Relaxed structures: TaV2

In TaV2, every Ta atom was replaced by Zr, Mo or W. Each began in the structure of TaV2, and the atoms and the lattice relaxed within its symmetry.

TaV2 (Fd-3m), relaxed in PBE:
{"group": "Fd-3m", "origin": 2, "cell": {"a": 7.132}, "sites": [["Ta", "8b", 0.125, 0.125, 0.625], ["V", "16c", 0, 0, 0]]}

ZrV2 (Fd-3m), relaxed in PBE:
{"group": "Fd-3m", "origin": 2, "cell": {"a": 7.352}, "sites": [["V", "16c", 0, 0, 0], ["Zr", "8b", 0.125, 0.125, 0.625]]}

WV2 (Fd-3m), held on the lattice of TaV2, relaxed in PBE:
{"group": "Fd-3m", "origin": 2, "cell": {"a": 7.132}, "sites": [["V", "16c", 0, 0, 0], ["W", "8b", 0.125, 0.125, 0.625]]}
